Relaxed structures: Ge7S2Te5

In Ge7S2Te5, one Te atom in 15 (site 3 of 5) was replaced by As, Se or Bi. All runs used one cell of 42 atoms, in which the atoms and the lattice relaxed.

Ge7S2Te5 (Cm), relaxed in r2SCAN+rVV10:
{"group": "Cm", "cell": {"a": 7.562, "b": 4.071, "c": 23.363, "beta": 98.9}, "sites": [["Ge", "2a", 0.0065, 0, 0.9954], ["Ge", "2a", 0.0914, 0.5, 0.7217], ["Ge", "2a", 0.1494, 0, 0.4201], ["Ge", "2a", 0.2255, 0.5, 0.1458], ["Ge", "2a", 0.2897, 0, 0.845], ["Ge", "2a", 0.3668, 0.5, 0.5705], ["Ge", "2a", 0.451, 0, 0.2968], ["S", "2a", 0.2332, 0.5, 0.3639], ["S", "2a", 0.3735, 0.5, 0.7889], ["Te", "2a", 0.0437, 0, 0.225], ["Te", "2a", 0.1056, 0.5, 0.9242], ["Te", "2a", 0.1844, 0, 0.6499], ["Te", "2a", 0.325, 0, 0.0746], ["Te", "2a", 0.4653, 0, 0.4992]]}

Ge7S2Te5 (Cm), relaxed in r2SCAN0:
{"group": "Cm", "cell": {"a": 7.957, "b": 4.048, "c": 23.208, "beta": 98.33}, "sites": [["Ge", "2a", 0.0189, 0, 0.0052], ["Ge", "2a", 0.0871, 0.5, 0.8548], ["Ge", "2a", 0.1605, 0, 0.7038], ["Ge", "2a", 0.2334, 0.5, 0.58], ["Ge", "2a", 0.3035, 0, 0.4301], ["Ge", "2a", 0.3758, 0.5, 0.279], ["Ge", "2a", 0.4487, 0, 0.1551], ["S", "2a", 0.0766, 0, 0.2102], ["S", "2a", 0.3615, 0, 0.6351], ["Te", "2a", 0.0297, 0.5, 0.3499], ["Te", "2a", 0.1753, 0.5, 0.0755], ["Te", "2a", 0.2448, 0, 0.925], ["Te", "2a", 0.314, 0.5, 0.7748], ["Te", "2a", 0.46, 0.5, 0.5003]]}

Ge7S2Te5 (Cm), relaxed in HSE06:
{"group": "Cm", "cell": {"a": 7.661, "b": 4.078, "c": 23.454, "beta": 99.32}, "sites": [["Ge", "2a", 0.008, 0, 0.9954], ["Ge", "2a", 0.0928, 0.5, 0.7216], ["Ge", "2a", 0.1509, 0, 0.42], ["Ge", "2a", 0.2267, 0.5, 0.1457], ["Ge", "2a", 0.2909, 0, 0.8451], ["Ge", "2a", 0.3684, 0.5, 0.5705], ["Ge", "2a", 0.4523, 0, 0.2967], ["S", "2a", 0.2319, 0.5, 0.364], ["S", "2a", 0.3721, 0.5, 0.7891], ["Te", "2a", 0.0421, 0, 0.2247], ["Te", "2a", 0.1042, 0.5, 0.9245], ["Te", "2a", 0.1831, 0, 0.6497], ["Te", "2a", 0.3233, 0, 0.0746], ["Te", "2a", 0.4641, 0, 0.4994]]}

As substituting for Te (site 3 of 5) in Ge7S2Te5 (Cm), 1 in 15, relaxed in r2SCAN:
42
Lattice="-3.9536 -6.0346 0.0607 3.9536 -6.0346 -0.0607 -4.1399 0 23.0553" pbc="T T T"
Te 2.199 -8.043 1.708
Te 2.199 -4.026 1.708
Te -1.751 -6.035 1.767
Ge -2.754 -8.047 3.429
Ge 1.203 -6.035 3.377
Ge -2.754 -4.022 3.429
Te -0.626 -8.052 5.233
Te -0.626 -4.017 5.233
Te -4.571 -6.035 5.297
Ge -1.55 -10.062 6.939
Ge -1.588 -6.035 6.887
Ge -1.55 -2.007 6.939
S 0.315 -6.035 8.394
S -3.62 -8.075 8.495
S -3.62 -3.994 8.495
Ge -0.538 -7.977 9.737
Ge -0.538 -4.092 9.737
Ge -4.298 -6.035 9.89
Te -2.337 -10.052 11.527
As -2.29 -6.035 11.499
Te -2.337 -2.017 11.527
Ge -3.268 -7.867 12.982
Ge 0.535 -6.035 13.046
Ge -3.268 -4.202 12.982
Te -1.238 -8.038 14.91
Te -1.238 -4.031 14.91
Te -5.234 -6.035 14.991
Ge -2.265 -10.043 16.531
Ge -2.225 -6.035 16.532
Ge -2.265 -2.026 16.531
S -0.366 -6.035 18.12
S -4.356 -8.051 18.185
S -4.356 -4.018 18.185
Ge -1.221 -8.046 19.41
Ge -1.221 -4.023 19.41
Ge -5.186 -6.035 19.475
Te -3.062 -10.056 21.288
Te -3.067 -6.035 21.291
Te -3.062 -2.014 21.288
Ge -4.063 -8.044 22.943
Ge -4.063 -4.025 22.943
Ge -8.015 -6.035 23.001

As substituting for Te (site 3 of 5) in Ge7S2Te5 (Cm), 1 in 15, relaxed in PBEsol (doubtful: it relaxed to a cell whose proportions differ from the given one's by over 8%):
42
Lattice="-3.6167 -6.0402 -0.035 3.6167 -6.0402 0.035 -3.231 0 22.9201" pbc="T T T"
Te 2.124 -8.055 1.738
Te -1.496 -6.04 1.705
Te 2.124 -4.025 1.738
Ge -2.541 -8.052 3.392
Ge 1.081 -6.04 3.418
Ge -2.541 -4.028 3.392
Te -0.399 -8.054 5.209
Te -4.019 -6.04 5.167
Te -0.399 -4.027 5.209
Ge -1.363 -10.058 6.934
Ge -1.419 -6.04 6.891
Ge -1.363 -2.022 6.934
S -2.994 -8.086 8.346
S -2.994 -3.994 8.346
S 0.586 -6.04 8.353
Ge -0.345 -7.944 9.728
Ge -0.345 -4.137 9.728
Ge -3.73 -6.04 9.754
Te -1.794 -10.071 11.418
As -1.74 -6.04 11.397
Te -1.794 -2.009 11.418
Ge -2.743 -7.888 12.917
Ge -2.743 -4.192 12.917
Ge 0.689 -6.04 13.047
Te -4.369 -6.04 14.821
Te -0.71 -8.066 14.857
Te -0.71 -4.014 14.857
Ge -1.749 -10.07 16.507
Ge -1.724 -6.04 16.486
Ge -1.749 -2.011 16.507
S -3.389 -8.059 18.026
S 0.241 -6.04 18.045
S -3.389 -4.021 18.026
Ge -0.694 -8.056 19.338
Ge -4.308 -6.04 19.305
Ge -0.694 -4.024 19.338
Te -2.203 -10.067 21.157
Te -2.203 -6.04 21.161
Te -2.203 -2.013 21.157
Ge -3.251 -8.053 22.829
Ge -3.251 -4.028 22.829
Ge 0.361 -6.04 22.865

As substituting for Te (site 3 of 5) in Ge7S2Te5 (Cm), 1 in 15, relaxed in r2SCAN+rVV10:
42
Lattice="-3.7887 -6.0303 0.0095 3.7887 -6.0303 -0.0095 -3.6689 0 23.0154" pbc="T T T"
Te 2.152 -8.039 1.737
Te -1.637 -6.03 1.748
Te 2.152 -4.021 1.737
Ge -2.647 -8.041 3.418
Ge 1.144 -6.03 3.408
Ge -2.647 -4.02 3.418
Te -0.52 -8.044 5.226
Te -4.303 -6.03 5.234
Te -0.52 -4.017 5.226
Ge -1.442 -10.049 6.939
Ge -1.488 -6.03 6.891
Ge -1.442 -2.011 6.939
S -3.325 -8.072 8.421
S 0.441 -6.03 8.381
S -3.325 -3.988 8.421
Ge -0.429 -7.949 9.756
Ge -4.018 -6.03 9.833
Ge -0.429 -4.112 9.756
As -2.021 -6.03 11.44
Te -2.058 -10.049 11.473
Te -2.058 -2.012 11.473
Ge -2.984 -7.868 12.95
Ge -2.984 -4.193 12.95
Ge 0.661 -6.03 13.074
Te -0.961 -8.036 14.889
Te -4.779 -6.03 14.913
Te -0.961 -4.024 14.889
Ge -1.971 -10.041 16.524
Ge -1.942 -6.03 16.522
Ge -1.971 -2.02 16.524
S -3.876 -8.046 18.134
S -0.06 -6.03 18.118
S -3.876 -4.014 18.134
Ge -0.93 -8.04 19.408
Ge -4.724 -6.03 19.419
Ge -0.93 -4.02 19.408
Te -2.625 -10.049 21.266
Te -2.626 -6.03 21.269
Te -2.625 -2.012 21.266
Ge -3.639 -8.039 22.919
Ge -7.428 -6.03 22.927
Ge -3.639 -4.022 22.919

As substituting for Te (site 3 of 5) in Ge7S2Te5 (Cm), 1 in 15, relaxed in HSE06:
42
Lattice="-3.8703 -6.0215 0.041 3.8703 -6.0215 -0.041 -3.9383 0 23.0094" pbc="T T T"
Te 2.179 -8.027 1.726
Te 2.179 -4.016 1.726
Te -1.689 -6.022 1.767
Ge -2.71 -8.028 3.423
Ge 1.166 -6.022 3.387
Ge -2.71 -4.015 3.423
Te -0.581 -8.032 5.22
Te -0.581 -4.011 5.22
Te -4.439 -6.022 5.259
Ge -1.514 -10.037 6.928
Ge -1.556 -6.022 6.88
Ge -1.514 -2.006 6.928
S -3.487 -8.067 8.442
S 0.361 -6.022 8.366
S -3.487 -3.976 8.442
Ge -0.514 -7.947 9.73
Ge -0.514 -4.096 9.73
Ge -4.184 -6.022 9.851
Te -2.225 -10.033 11.486
As -2.172 -6.022 11.461
Te -2.225 -2.01 11.486
Ge -3.163 -7.853 12.957
Ge 0.554 -6.022 13.036
Ge -3.163 -4.19 12.957
Te -1.119 -8.027 14.879
Te -5.037 -6.022 14.941
Te -1.119 -4.016 14.879
Ge -2.148 -10.025 16.512
Ge -2.106 -6.022 16.503
Ge -2.148 -2.018 16.512
S -4.121 -8.031 18.142
S -0.217 -6.022 18.093
S -4.121 -4.012 18.142
Ge -1.091 -8.031 19.379
Ge -4.972 -6.022 19.426
Ge -1.091 -4.012 19.379
Te -2.86 -10.034 21.262
Te -2.863 -6.022 21.265
Te -2.86 -2.009 21.262
Ge -3.881 -8.027 22.907
Ge -7.752 -6.022 22.947
Ge -3.881 -4.016 22.907

Se substituting for Te (site 3 of 5) in Ge7S2Te5 (Cm), 1 in 15, relaxed in r2SCAN:
42
Lattice="-3.8809 -6.101 0.0346 3.8809 -6.101 -0.0346 -3.91 0 23.1646" pbc="T T T"
Te 2.219 -8.133 1.722
Te -1.655 -6.101 1.741
Te 2.219 -4.069 1.722
Ge -2.659 -8.132 3.39
Ge 1.216 -6.101 3.381
Ge -2.659 -4.069 3.39
Te -0.537 -8.141 5.218
Te -0.537 -4.061 5.218
Te -4.428 -6.101 5.287
Ge -1.53 -10.172 6.895
Ge -1.449 -6.101 6.883
Ge -1.53 -2.03 6.895
S 0.433 -6.101 8.414
S -3.548 -8.16 8.521
S -3.548 -4.042 8.521
Ge -0.47 -8.15 9.724
Ge -0.47 -4.052 9.724
Ge -4.329 -6.101 9.892
Te -2.241 -10.138 11.573
Se -2.385 -6.101 11.624
Te -2.241 -2.064 11.573
Ge -3.243 -8.04 13.151
Ge 0.62 -6.101 13.171
Ge -3.243 -4.162 13.151
Te -1.119 -8.127 14.999
Te -1.119 -4.075 14.999
Te -5.039 -6.101 15.055
Ge -2.108 -10.149 16.668
Ge -2.063 -6.101 16.668
Ge -2.108 -2.053 16.668
S -0.204 -6.101 18.237
S -4.115 -8.137 18.277
S -4.115 -4.065 18.277
Ge -1.041 -8.138 19.54
Ge -1.041 -4.064 19.54
Ge -4.929 -6.101 19.579
Te -2.812 -10.166 21.398
Te -2.815 -6.101 21.404
Te -2.812 -2.036 21.398
Ge -3.809 -8.132 23.052
Ge -7.687 -6.101 23.075
Ge -3.809 -4.07 23.052

Se substituting for Te (site 3 of 5) in Ge7S2Te5 (Cm), 1 in 15, relaxed in PBEsol:
42
Lattice="-3.6233 -6.0746 -0.0378 3.6233 -6.0746 0.0378 -3.2204 0 22.9469" pbc="T T T"
Te 2.15 -8.1 1.737
Te -1.47 -6.075 1.693
Te 2.15 -4.05 1.737
Ge -2.52 -8.094 3.352
Ge 1.11 -6.075 3.408
Ge -2.52 -4.055 3.352
Te -0.381 -8.104 5.192
Te -3.997 -6.075 5.164
Te -0.381 -4.046 5.192
Ge -1.389 -10.131 6.879
Ge -1.335 -6.075 6.86
Ge -1.389 -2.018 6.879
S -3.036 -8.147 8.362
S 0.645 -6.075 8.359
S -3.036 -4.002 8.362
Ge -0.32 -8.094 9.66
Ge -3.851 -6.075 9.722
Ge -0.32 -4.055 9.66
Te -1.823 -10.117 11.441
Te -1.823 -2.032 11.441
Se -1.878 -6.075 11.463
Ge -2.829 -8.003 13.017
Ge -2.829 -4.146 13.017
Ge 0.727 -6.075 13.12
Te -0.715 -8.114 14.888
Te -4.381 -6.075 14.86
Te -0.715 -4.036 14.888
Ge -1.733 -10.117 16.572
Ge -1.698 -6.075 16.555
Ge -1.733 -2.032 16.572
S -3.368 -8.098 18.049
S -3.368 -4.052 18.049
S 0.255 -6.075 18.082
Ge -4.271 -6.075 19.342
Ge -0.657 -8.105 19.38
Ge -0.657 -4.044 19.38
Te -2.166 -10.124 21.187
Te -2.163 -6.075 21.188
Te -2.166 -2.025 21.187
Ge -3.214 -8.099 22.845
Ge -3.214 -4.05 22.845
Ge 0.409 -6.075 22.884

Se substituting for Te (site 3 of 5) in Ge7S2Te5 (Cm), 1 in 15, relaxed in r2SCAN+rVV10:
42
Lattice="-3.7763 -6.0872 0.0048 3.7763 -6.0872 -0.0048 -3.6282 0 23.0344" pbc="T T T"
Te 2.19 -8.115 1.724
Te -1.582 -6.087 1.719
Te 2.19 -4.059 1.724
Ge -2.596 -8.114 3.366
Ge 1.181 -6.087 3.382
Ge -2.596 -4.061 3.366
Te -0.476 -8.121 5.195
Te -4.251 -6.087 5.222
Te -0.476 -4.053 5.195
Ge -1.462 -10.152 6.868
Ge -1.394 -6.087 6.857
Ge -1.462 -2.023 6.868
S -3.351 -8.151 8.44
S 0.507 -6.087 8.377
S -3.351 -4.024 8.44
Ge -0.405 -8.127 9.681
Ge -0.405 -4.047 9.681
Ge -4.133 -6.087 9.809
Te -2.075 -10.123 11.499
Se -2.186 -6.087 11.539
Te -2.075 -2.051 11.499
Ge -3.071 -8.021 13.072
Ge 0.671 -6.087 13.129
Ge -3.071 -4.154 13.072
Te -0.958 -8.116 14.925
Te -4.773 -6.087 14.949
Te -0.958 -4.058 14.925
Ge -1.946 -10.13 16.595
Ge -1.906 -6.087 16.59
Ge -1.946 -2.044 16.595
S -0.029 -6.087 18.145
S -3.823 -8.117 18.154
S -3.823 -4.057 18.154
Ge -0.879 -8.12 19.447
Ge -0.879 -4.054 19.447
Ge -4.656 -6.087 19.453
Te -2.552 -10.144 21.277
Te -2.552 -6.087 21.281
Te -2.552 -2.031 21.277
Ge -3.56 -8.114 22.928
Ge -7.336 -6.087 22.927
Ge -3.56 -4.06 22.928

Se substituting for Te (site 3 of 5) in Ge7S2Te5 (Cm), 1 in 15, relaxed in r2SCAN0:
42
Lattice="-3.9869 -6.0432 0.0781 3.9869 -6.0432 -0.0781 -4.278 0 22.9924" pbc="T T T"
Te 2.233 -8.055 1.691
Te -1.737 -6.043 1.738
Te 2.233 -4.032 1.691
Ge 1.231 -6.043 3.335
Ge -2.737 -8.052 3.379
Ge -2.737 -4.035 3.379
Te -0.626 -8.065 5.174
Te -0.626 -4.021 5.174
Te -4.647 -6.043 5.313
Ge -1.641 -10.066 6.849
Ge -1.52 -6.043 6.833
Ge -1.641 -2.021 6.849
S 0.367 -6.043 8.326
S -3.783 -8.074 8.503
S -3.783 -4.012 8.503
Ge -0.566 -8.061 9.631
Ge -0.566 -4.025 9.631
Ge -4.562 -6.043 9.855
Te -2.454 -10.032 11.492
Te -2.454 -2.055 11.492
Se -2.62 -6.043 11.557
Ge 0.517 -6.043 13.019
Ge -3.458 -7.968 13.066
Ge -3.458 -4.119 13.066
Te -1.339 -8.048 14.871
Te -1.339 -4.039 14.871
Te -5.378 -6.043 14.977
Ge -2.335 -10.049 16.53
Ge -2.28 -6.043 16.53
Ge -2.335 -2.037 16.53
S -0.426 -6.043 18.072
S -4.462 -8.057 18.161
S -4.462 -4.029 18.161
Ge -1.267 -8.06 19.358
Ge -1.267 -4.027 19.358
Ge -5.271 -6.043 19.451
Te -3.152 -10.067 21.227
Te -3.159 -6.043 21.243
Te -3.152 -2.019 21.227
Ge -4.141 -8.055 22.872
Ge -8.118 -6.043 22.929
Ge -4.141 -4.031 22.872

Se substituting for Te (site 3 of 5) in Ge7S2Te5 (Cm), 1 in 15, relaxed in HSE06:
42
Lattice="-3.83 -6.0972 0.0165 3.83 -6.0972 -0.0165 -3.7515 0 23.1096" pbc="T T T"
Te 2.201 -8.128 1.725
Te -1.623 -6.097 1.725
Te 2.201 -4.067 1.725
Ge -2.631 -8.127 3.38
Ge 1.194 -6.097 3.389
Ge -2.631 -4.068 3.38
Te -0.508 -8.136 5.199
Te -4.345 -6.097 5.249
Te -0.508 -4.058 5.199
Ge -1.499 -10.168 6.89
Ge -1.41 -6.097 6.872
Ge -1.499 -2.026 6.89
S 0.495 -6.097 8.386
S -3.442 -8.16 8.478
S -3.442 -4.034 8.478
Ge -0.425 -8.143 9.704
Ge -0.425 -4.051 9.704
Ge -4.217 -6.097 9.859
Te -2.15 -10.135 11.541
Te -2.15 -2.059 11.541
Se -2.271 -6.097 11.592
Ge -3.146 -8.034 13.122
Ge -3.146 -4.16 13.122
Ge 0.651 -6.097 13.161
Te -1.027 -8.128 14.965
Te -4.903 -6.097 15.002
Te -1.027 -4.066 14.965
Ge -2.017 -10.145 16.647
Ge -1.967 -6.097 16.641
Ge -2.017 -2.049 16.647
S -3.949 -8.132 18.219
S -0.089 -6.097 18.195
S -3.949 -4.063 18.219
Ge -0.938 -8.134 19.503
Ge -4.775 -6.097 19.527
Ge -0.938 -4.061 19.503
Te -2.665 -10.159 21.349
Te -2.665 -2.035 21.349
Te -2.668 -6.097 21.357
Ge -3.669 -8.127 23.007
Ge -7.497 -6.097 23.011
Ge -3.669 -4.067 23.007

Bi substituting for Te (site 3 of 5) in Ge7S2Te5 (Cm), 1 in 15, relaxed in r2SCAN:
42
Lattice="-3.9913 -6.0671 0.0655 3.9913 -6.0671 -0.0655 -4.204 0 23.1244" pbc="T T T"
Te 2.223 -8.089 1.685
Te 2.223 -4.045 1.685
Te -1.772 -6.067 1.76
Ge 1.226 -6.067 3.34
Ge -2.766 -8.093 3.416
Ge -2.766 -4.041 3.416
Te -0.633 -8.088 5.204
Te -0.633 -4.046 5.204
Te -4.617 -6.067 5.258
Ge -1.55 -10.111 6.887
Ge -1.626 -6.067 6.862
Ge -1.55 -2.023 6.887
S -3.661 -8.08 8.441
S 0.282 -6.067 8.385
S -3.661 -4.054 8.441
Ge -0.514 -8.028 9.709
Ge -4.455 -6.067 9.742
Ge -0.514 -4.106 9.709
Bi -2.284 -6.067 11.548
Te -2.378 -10.123 11.571
Te -2.378 -2.011 11.571
Ge 0.58 -6.067 13.079
Ge -3.366 -8.084 13.171
Ge -3.366 -4.05 13.171
Te -1.296 -8.098 15.032
Te -1.296 -4.036 15.032
Te -5.285 -6.067 15.096
Ge -2.304 -6.067 16.63
Ge -2.277 -10.114 16.65
Ge -2.277 -2.02 16.65
S -0.443 -6.067 18.209
S -4.406 -8.088 18.284
S -4.406 -4.046 18.284
Ge -1.255 -8.089 19.498
Ge -1.255 -4.045 19.498
Ge -5.24 -6.067 19.567
Te -3.121 -10.114 21.361
Te -3.119 -6.067 21.362
Te -3.121 -2.02 21.361
Ge -4.113 -8.091 23.012
Ge -4.113 -4.043 23.012
Ge -8.105 -6.067 23.082

Bi substituting for Te (site 3 of 5) in Ge7S2Te5 (Cm), 1 in 15, relaxed in PBEsol (doubtful: it relaxed to a cell whose proportions differ from the given one's by over 8%):
42
Lattice="-3.6289 -6.0637 -0.038 3.6289 -6.0637 0.038 -3.2237 0 23.0838" pbc="T T T"
Te 2.136 -8.085 1.736
Te -1.493 -6.064 1.706
Te 2.136 -4.043 1.736
Ge -2.535 -8.088 3.382
Ge 1.095 -6.064 3.406
Ge -2.535 -4.04 3.382
Te -0.393 -8.081 5.203
Te -4.014 -6.064 5.152
Te -0.393 -4.047 5.203
Ge -1.358 -10.101 6.893
Ge -1.41 -6.064 6.901
Ge -1.358 -2.027 6.893
S -3.015 -8.081 8.332
S -3.015 -4.047 8.332
S 0.604 -6.064 8.38
Ge -3.891 -6.064 9.649
Ge -0.273 -8.035 9.709
Ge -0.273 -4.092 9.709
Te -1.797 -10.108 11.503
Bi -1.765 -6.064 11.503
Te -1.797 -2.02 11.503
Ge -2.833 -8.096 13.157
Ge 0.8 -6.064 13.18
Ge -2.833 -4.031 13.157
Te -0.729 -8.092 15.025
Te -4.332 -6.064 15
Te -0.729 -4.035 15.025
Ge -1.716 -10.115 16.696
Ge -1.734 -6.064 16.658
Ge -1.716 -2.013 16.696
S -3.377 -8.087 18.189
S 0.237 -6.064 18.226
S -3.377 -4.041 18.189
Ge -0.67 -8.081 19.514
Ge -4.301 -6.064 19.477
Ge -0.67 -4.046 19.514
Te -2.187 -10.109 21.329
Te -2.189 -6.064 21.321
Te -2.187 -2.019 21.329
Ge -3.234 -8.083 22.989
Ge 0.393 -6.064 23.036
Ge -3.234 -4.044 22.989

Bi substituting for Te (site 3 of 5) in Ge7S2Te5 (Cm), 1 in 15, relaxed in r2SCAN+rVV10:
42
Lattice="-3.8421 -6.0791 0.0178 3.8421 -6.0791 -0.0178 -3.7733 0 22.966" pbc="T T T"
Te 2.184 -8.104 1.705
Te -1.659 -6.079 1.735
Te 2.184 -4.054 1.705
Ge -2.665 -8.111 3.389
Ge 1.173 -6.079 3.352
Ge -2.665 -4.047 3.389
Te -0.536 -8.105 5.18
Te -4.372 -6.079 5.176
Te -0.536 -4.053 5.18
Ge -1.531 -6.079 6.847
Ge -1.452 -10.134 6.854
Ge -1.452 -2.025 6.854
S -3.393 -8.076 8.332
S 0.403 -6.079 8.339
S -3.393 -4.082 8.332
Ge -4.204 -6.079 9.643
Ge -0.405 -8.042 9.67
Ge -0.405 -4.116 9.67
Bi -2.058 -6.079 11.449
Te -2.119 -10.138 11.456
Te -2.119 -2.021 11.456
Ge 0.709 -6.079 13.042
Ge -3.125 -8.105 13.075
Ge -3.125 -4.053 13.075
Te -1.052 -8.106 14.925
Te -4.869 -6.079 14.943
Te -1.052 -4.052 14.925
Ge -2.048 -6.079 16.538
Ge -2.016 -10.135 16.555
Ge -2.016 -2.023 16.555
S -3.976 -8.111 18.128
S -0.156 -6.079 18.106
S -3.976 -4.047 18.128
Ge -0.982 -8.101 19.39
Ge -4.821 -6.079 19.407
Ge -0.982 -4.057 19.39
Te -2.713 -10.134 21.224
Te -2.715 -6.079 21.219
Te -2.713 -2.024 21.224
Ge -3.721 -8.106 22.866
Ge -7.56 -6.079 22.892
Ge -3.721 -4.052 22.866

Bi substituting for Te (site 3 of 5) in Ge7S2Te5 (Cm), 1 in 15, relaxed in HSE06:
42
Lattice="-3.903 -6.0578 0.0414 3.903 -6.0578 -0.0414 -3.9725 0 23.0635" pbc="T T T"
Te 2.201 -8.076 1.701
Te 2.201 -4.039 1.701
Te -1.709 -6.058 1.756
Ge 1.187 -6.058 3.347
Ge -2.718 -8.084 3.41
Ge -2.718 -4.032 3.41
Te -0.584 -8.073 5.192
Te -4.476 -6.058 5.205
Te -0.584 -4.043 5.192
Ge -1.492 -10.097 6.872
Ge -1.613 -6.058 6.864
Ge -1.492 -2.019 6.872
S -3.497 -8.054 8.371
S 0.305 -6.058 8.369
S -3.497 -4.062 8.371
Ge -0.478 -8.009 9.71
Ge -4.324 -6.058 9.684
Ge -0.478 -4.106 9.71
Te -2.247 -10.11 11.527
Bi -2.173 -6.058 11.501
Te -2.247 -2.006 11.527
Ge -3.251 -8.072 13.138
Ge 0.624 -6.058 13.082
Ge -3.251 -4.044 13.138
Te -1.158 -8.081 14.987
Te -5.052 -6.058 15.029
Te -1.158 -4.034 14.987
Ge -2.136 -10.099 16.614
Ge -2.158 -6.058 16.6
Ge -2.136 -2.017 16.614
S -4.151 -8.073 18.219
S -0.265 -6.058 18.172
S -4.151 -4.043 18.219
Ge -1.098 -8.078 19.457
Ge -5.001 -6.058 19.5
Ge -1.098 -4.038 19.457
Te -2.891 -10.097 21.319
Te -2.889 -6.058 21.317
Te -2.891 -2.018 21.319
Ge -3.902 -8.077 22.959
Ge -7.807 -6.058 23.009
Ge -3.902 -4.039 22.959
